Relaxed structures: W3Mo4

Biaxial strain was applied to W3Mo4 in the (001) plane. Positive strain is tensile. Indices refer to the conventional cell of the ordered crystal (Fmmm). On the cubic axes of the simpler crystal in which Mo and W aren't told apart, (001) is of the type {110}. The atoms and the rest of the lattice relaxed, so that the only stress is the imposed one.

W3Mo4 (Fmmm), relaxed in PBE (VASP):
{"group": "Fmmm", "cell": {"a": 3.173, "b": 4.489, "c": 31.394}, "sites": [["Mo", "8i", 0, 0, 0.1434], ["Mo", "8i", 0, 0, 0.2854], ["W", "4a", 0, 0, 0], ["W", "8i", 0, 0, 0.428]]}

W3Mo4 (Fmmm), -1.6% biaxial strain in the (001) plane, relaxed in PBE (VASP):
{"group": "Fmmm", "cell": {"a": 3.122, "b": 4.417, "c": 31.845}, "sites": [["Mo", "8i", 0, 0, 0.1433], ["Mo", "8i", 0, 0, 0.2855], ["W", "4a", 0, 0, 0], ["W", "8i", 0, 0, 0.4281]]}

W3Mo4 (Fmmm), -0.8% biaxial strain in the (001) plane, relaxed in PBE (VASP):
{"group": "Fmmm", "cell": {"a": 3.148, "b": 4.453, "c": 31.617}, "sites": [["Mo", "8i", 0, 0, 0.1434], ["Mo", "8i", 0, 0, 0.2855], ["W", "4a", 0, 0, 0], ["W", "8i", 0, 0, 0.4281]]}

W3Mo4 (Fmmm), +0.8% biaxial strain in the (001) plane, relaxed in PBE (VASP):
{"group": "Fmmm", "cell": {"a": 3.198, "b": 4.525, "c": 31.174}, "sites": [["Mo", "8i", 0, 0, 0.1435], ["Mo", "8i", 0, 0, 0.2854], ["W", "4a", 0, 0, 0], ["W", "8i", 0, 0, 0.428]]}

W3Mo4 (Fmmm), +1.6% biaxial strain in the (001) plane, relaxed in PBE (VASP):
{"group": "Fmmm", "cell": {"a": 3.224, "b": 4.561, "c": 30.954}, "sites": [["Mo", "8i", 0, 0, 0.1435], ["Mo", "8i", 0, 0, 0.2854], ["W", "4a", 0, 0, 0], ["W", "8i", 0, 0, 0.428]]}

W3Mo4 (Fmmm), +1.6% biaxial strain in the (001) plane, other dimensions held, relaxed in PBE (VASP):
{"group": "Fmmm", "cell": {"a": 3.224, "b": 4.561, "c": 31.394}, "sites": [["Mo", "8i", 0, 0, 0.1433], ["Mo", "8i", 0, 0, 0.2855], ["W", "4a", 0, 0, 0], ["W", "8i", 0, 0, 0.4281]]}
